In2Ga4As5P (Cm)

In2Ga4As5P was derived from InGa2P3 (Cm; itself made from GaP by substitution) by replacing 83.3% of the P by As in an ordered pattern.

The geometry is from r2SCAN (VASP, 450 eV cutoff) under symmetry constraints. Values from PBEsol (VASP) and the machine-learned potential SevenNet-l3i5 follow a separate relaxation.

Computing times, on virtual CPUs of a shared Intel Xeon server
Method | k-points | One run
r2SCAN (VASP) | 7×4×7 | 2.3 min on 12 CPUs
PBEsol (VASP) | 7×4×7 | 3.6 min on 6 CPUs
SevenNet-l3i5 | n/a | under 1 s on 1 CPU
One run is the wall time to compute the 12-atom cell from scratch, at fixed geometry with those k-points, plus any analysis of its bands, orbitals and charges, which differs between methods.

The formation energy's elemental references include orthorhombic P.

The crystal is monoclinic (Cm). Its primitive cell in fractional coordinates:
a, b, c = 4.075, 7.098, 10.821 Å; α, β, γ = 109.35°, 100.85°, 90°
As 0.6287 0.6143 0.2574
As 0.1192 0.135 0.2384
As 0.2916 0.6236 0.5833
As 0.7996 0.1328 0.5992
As 0.9551 0.6386 0.9103
P 0.4554 0.1072 0.9108
Ga 0.9959 0.005 0.9919
Ga 0.1686 0.4993 0.3372
Ga 0.3367 0.9984 0.6735
Ga 0.8333 0.5034 0.6666
In 0.4978 0.4891 0.9956
In 0.668 0.0034 0.3359

At 0 K, SevenNet-l3i5 finds no imaginary vibration in a supercell of 24 atoms.

Property | r2SCAN | PBEsol | SevenNet-l3i5
Band gap (eV) | 0.59 | 0.12 | n/a
Formation energy (eV/atom) | −0.419 | −0.266 | −0.310
Volume per atom (Å³) | 24.11 | 23.97 | 25.09
Bulk modulus (GPa) | n/a | n/a | 56
Harmonic-mean electron mass (m_e) | 0.044 | n/a | n/a
Harmonic-mean hole mass (m_e) | 0.10 | n/a | n/a

In r2SCAN the gap is direct; the valence edge is mainly As p; the conduction edge is mainly Ga s and As s. The tight-binding model GFN1-xTB has no result, as it failed a test of convergence.